Relaxed structures: LiSrAs

In LiSrAs, every Sr atom was replaced by Be, Ca or Ba. Each began in the structure of LiSrAs, and the atoms and the lattice relaxed within its symmetry.

LiSrAs (P63/mmc), relaxed in WC (GPAW):
{"group": "P6_3/mmc", "cell": {"a": 4.479, "c": 8.043}, "sites": [["As", "2d", "1/3", "2/3", 0.75], ["Li", "2c", "1/3", "2/3", 0.25], ["Sr", "2a", 0, 0, 0]]}

LiSrAs (P63/mmc), relaxed in revTPSS (VASP):
{"group": "P6_3/mmc", "cell": {"a": 4.496, "c": 8.141}, "sites": [["As", "2d", "1/3", "2/3", 0.75], ["Li", "2c", "1/3", "2/3", 0.25], ["Sr", "2a", 0, 0, 0]]}

LiBeAs (P63/mmc), unstable to distortion according to a learned potential, relaxed in r2SCAN (VASP):
{"group": "P6_3/mmc", "cell": {"a": 4.089, "c": 5.388}, "sites": [["As", "2d", "1/3", "2/3", 0.75], ["Be", "2a", 0, 0, 0], ["Li", "2c", "1/3", "2/3", 0.25]]}

LiBeAs (P63/mmc), unstable to distortion according to a learned potential, relaxed in PBEsol (Quantum ESPRESSO):
{"group": "P6_3/mmc", "cell": {"a": 4.09, "c": 5.298}, "sites": [["As", "2d", "1/3", "2/3", 0.75], ["Be", "2a", 0, 0, 0], ["Li", "2c", "1/3", "2/3", 0.25]]}

LiBeAs (P63/mmc), unstable to distortion according to a learned potential, relaxed in WC (GPAW):
{"group": "P6_3/mmc", "cell": {"a": 4.128, "c": 5.32}, "sites": [["As", "2d", "1/3", "2/3", 0.75], ["Be", "2a", 0, 0, 0], ["Li", "2c", "1/3", "2/3", 0.25]]}

LiBeAs (P63/mmc), unstable to distortion according to a learned potential, relaxed in revTPSS (VASP):
{"group": "P6_3/mmc", "cell": {"a": 4.101, "c": 5.345}, "sites": [["As", "2d", "1/3", "2/3", 0.75], ["Be", "2a", 0, 0, 0], ["Li", "2c", "1/3", "2/3", 0.25]]}

LiCaAs (P63/mmc), unstable to distortion according to a learned potential, relaxed in PBEsol (Quantum ESPRESSO):
{"group": "P6_3/mmc", "cell": {"a": 4.346, "c": 7.382}, "sites": [["As", "2d", "1/3", "2/3", 0.75], ["Ca", "2a", 0, 0, 0], ["Li", "2c", "1/3", "2/3", 0.25]]}

LiCaAs (P63/mmc), unstable to distortion according to a learned potential, relaxed in WC (GPAW):
{"group": "P6_3/mmc", "cell": {"a": 4.366, "c": 7.396}, "sites": [["As", "2d", "1/3", "2/3", 0.75], ["Ca", "2a", 0, 0, 0], ["Li", "2c", "1/3", "2/3", 0.25]]}

LiCaAs (P63/mmc), unstable to distortion according to a learned potential, relaxed in revTPSS (VASP):
{"group": "P6_3/mmc", "cell": {"a": 4.376, "c": 7.485}, "sites": [["As", "2d", "1/3", "2/3", 0.75], ["Ca", "2a", 0, 0, 0], ["Li", "2c", "1/3", "2/3", 0.25]]}

LiBaAs (P63/mmc), relaxed in WC (GPAW):
{"group": "P6_3/mmc", "cell": {"a": 4.613, "c": 8.682}, "sites": [["As", "2d", "1/3", "2/3", 0.75], ["Ba", "2a", 0, 0, 0], ["Li", "2c", "1/3", "2/3", 0.25]]}

LiBaAs (P63/mmc), relaxed in revTPSS (VASP):
{"group": "P6_3/mmc", "cell": {"a": 4.633, "c": 8.767}, "sites": [["As", "2d", "1/3", "2/3", 0.75], ["Ba", "2a", 0, 0, 0], ["Li", "2c", "1/3", "2/3", 0.25]]}

LiCaAs (P63/mmc), held on the lattice of LiSrAs, relaxed in r2SCAN (VASP):
{"group": "P6_3/mmc", "cell": {"a": 4.481, "c": 8.187}, "sites": [["As", "2d", "1/3", "2/3", 0.75], ["Ca", "2a", 0, 0, 0], ["Li", "2c", "1/3", "2/3", 0.25]]}

LiCaAs (P63/mmc), held on the lattice of LiSrAs, relaxed in PBEsol (Quantum ESPRESSO):
{"group": "P6_3/mmc", "cell": {"a": 4.461, "c": 8.031}, "sites": [["As", "2d", "1/3", "2/3", 0.75], ["Ca", "2a", 0, 0, 0], ["Li", "2c", "1/3", "2/3", 0.25]]}

LiCaAs (P63/mmc), held on the lattice of LiSrAs, relaxed in WC (GPAW):
{"group": "P6_3/mmc", "cell": {"a": 4.479, "c": 8.043}, "sites": [["As", "2d", "1/3", "2/3", 0.75], ["Ca", "2a", 0, 0, 0], ["Li", "2c", "1/3", "2/3", 0.25]]}

LiCaAs (P63/mmc), held on the lattice of LiSrAs, relaxed in revTPSS (VASP):
{"group": "P6_3/mmc", "cell": {"a": 4.496, "c": 8.141}, "sites": [["As", "2d", "1/3", "2/3", 0.75], ["Ca", "2a", 0, 0, 0], ["Li", "2c", "1/3", "2/3", 0.25]]}
